Crystal record: Ni6HfAl (P-6m2)

This crystal was derived from Ti3Al (P63/mmc) by replacing 50% of the Al by Hf in an ordered pattern, then replacing Ti by Ni.

Method
The geometry is from r2SCAN (our DFT code, 500 eV cutoff) under symmetry constraints. Values from the hybrid HSE06 (our DFT code), PBEsol (our DFT code) and the machine-learned potential MACE-MPA-0 follow a separate relaxation.

Computing times, on virtual CPUs of a shared AMD EPYC server
Method | k-points | One run
r2SCAN (our DFT code) | 7×7×8 | 47 s on 1 CPU
PBEsol (our DFT code) | 7×7×8 | 32 s on 1 CPU
r2SCAN (our DFT code, second run) | 7×7×8 | 26 s on 1 CPU
TM (VASP) | 7×7×8 | not given
HSE06 (our DFT code) | 6×6×7 | 60 s on 4 CPUs
MACE-MPA-0 | n/a | under 1 s on 1 CPU
PBEsol+DMFT (w2dynamics) | 10×10×10 | not given
One run is the wall time to compute the 8-atom cell from scratch, at fixed geometry with those k-points, plus any analysis of its bands, orbitals and charges, which differs between methods. DMFT's k-points and times are for primitive cells, which can have fewer atoms, and one run covers its bands and all the iterations of its loop.

The properties listed below are for a state with no moment on Ni. HSE06 tends to make a metal's bands too wide and its moments too large, so a GGA is often nearer to measurement. The density of states is a broadened average over interpolated bands, and can be 20% or more from the value at the Fermi level itself.

Properties
Property | Method and value
Formation energy (eV/atom) | r2SCAN gives −0.386, HSE06 gives −0.377, PBEsol gives −0.432, MACE-MPA-0 gives −0.433
Volume per atom (Å³) | r2SCAN gives 11.85, HSE06 gives 11.86, PBEsol gives 11.75, MACE-MPA-0 gives 12.17
Bulk modulus (GPa) | HSE06 gives 191, PBEsol gives 200, MACE-MPA-0 gives 167
Density of states at E_F (states/eV per atom) | r2SCAN gives 0.92, HSE06 gives 0.22, PBEsol gives 0.90
Shear modulus (GPa) | HSE06 gives 71, PBEsol gives 71, MACE-MPA-0 gives 63
Debye temperature from elasticity (K) | HSE06 gives 395, PBEsol gives 396, MACE-MPA-0 gives 373

It has no band gap in r2SCAN, and the states at the Fermi level are mainly Ni d. It has none in HSE06 either. Dynamical mean-field theory (PBEsol+DMFT in w2dynamics; U = 8.5 eV and J = 0.93 eV on Ni d) describes the paramagnet at 600 K. Such results depend on U and J. The paramagnet is a Fermi liquid. It has a mass enhancement of 1.4 and no large unscreened d moment.

Stability
At 0 K, r2SCAN finds no imaginary vibration at the zone centre.

Structure
The crystal is hexagonal (P-6m2). Its primitive cell in fractional coordinates:
a, b, c = 5.151, 5.151, 4.125 Å; α, β, γ = 90°, 90°, 120°
Hf 0.3333 0.6667 0.25
Al 0.6667 0.3333 0.75
Ni 0.8356 0.6712 0.25
Ni 0.1572 0.3143 0.75
Ni 0.1572 0.8428 0.75
Ni 0.8356 0.1644 0.25
Ni 0.3288 0.1644 0.25
Ni 0.6857 0.8428 0.75